Relaxed structures: GaAlO3

In GaAlO3, every Ga atom was replaced by Sc, Y or Lu. Each began in the structure of GaAlO3, and the atoms and the lattice relaxed within its symmetry.

LuAlO3 (R32), relaxed in PBEsol (VASP):
{"group": "R32", "cell": {"a": 5.218, "c": 13.75}, "sites": [["Al", "6c", 0, 0, 0.398], ["Lu", "6c", 0, 0, 0.1081], ["O", "9d", 0, 0.335, 0], ["O", "9e", 0, 0.7292, 0.5]]}

LuAlO3 (R32), held on the lattice of GaAlO3, relaxed in PBEsol (VASP):
{"group": "R32", "cell": {"a": 4.894, "c": 13.23}, "sites": [["Al", "6c", 0, 0, 0.3975], ["Lu", "6c", 0, 0, 0.1059], ["O", "9d", 0, 0.3424, 0], ["O", "9e", 0, 0.7301, 0.5]]}
